Relaxed structures: MoCoSi

The outermost plane of Co on both faces of a (110) film of MoCoSi was replaced by Ti, Ir or Pt. The film has 12 atoms in its cell. They relaxed, at the in-plane lattice that an earlier step gave it.

A (110) film of MoCoSi, about 8 Å thick (on the ordered crystal's own axes), relaxed in PBE (VASP):
12
Lattice="5.5461 0 0 0 3.9217 0 0 0 18.8819" pbc="T T F"
Si 1.349 0 6.393
Mo 4.206 0 6.569
Co 2.81 1.961 6.645
Mo 1.359 1.961 8.411
Co 5.529 0 8.489
Si 4.159 1.961 8.461
Si 1.386 0 10.421
Co 2.756 1.961 10.393
Mo 4.132 0 10.47
Co 0.037 0 12.237
Mo 1.433 1.961 12.313
Si 4.122 1.961 12.489

A (110) film of MoCoSi, about 8 Å thick (on the ordered crystal's own axes), with Ti for the outermost Co, spin-polarized, relaxed in PBE (VASP):
12
Lattice="5.5461 0 0 0 3.9217 0 0 0 19.097" pbc="T T F"
Ti 2.751 1.961 6.131
Si 1.314 0 6.689
Mo 4.335 0 6.707
Mo 1.37 1.961 8.483
Si 4.097 1.961 8.452
Co 5.545 0 8.712
Co 2.772 1.961 10.385
Si 1.324 0 10.645
Mo 4.143 0 10.614
Mo 1.562 1.961 12.39
Si 4.087 1.961 12.408
Ti 5.524 0 12.966

A (110) film of MoCoSi, about 8 Å thick (on the ordered crystal's own axes), with Ir for the outermost Co, relaxed in PBE (VASP):
12
Lattice="5.5461 0 0 0 3.9217 0 0 0 19.097" pbc="T T F"
Si 1.325 0 6.368
Mo 4.346 0 6.573
Ir 2.816 1.961 6.625
Mo 1.281 1.961 8.54
Co 5.495 0 8.605
Si 4.149 1.961 8.585
Si 1.376 0 10.513
Co 2.722 1.961 10.492
Mo 4.054 0 10.557
Ir 0.043 0 12.472
Mo 1.573 1.961 12.524
Si 4.098 1.961 12.729

A (110) film of MoCoSi, about 8 Å thick (on the ordered crystal's own axes), with Pt for the outermost Co, spin-polarized, relaxed in PBE (VASP):
12
Lattice="5.5461 0 0 0 3.9217 0 0 0 19.097" pbc="T T F"
Si 1.317 0 6.443
Mo 4.4 0 6.472
Pt 2.814 1.961 6.568
Co 5.48 0 8.647
Mo 1.262 1.961 8.588
Si 4.138 1.961 8.561
Si 1.364 0 10.536
Mo 4.035 0 10.509
Co 2.707 1.961 10.45
Pt 0.041 0 12.529
Mo 1.627 1.961 12.625
Si 4.09 1.961 12.654
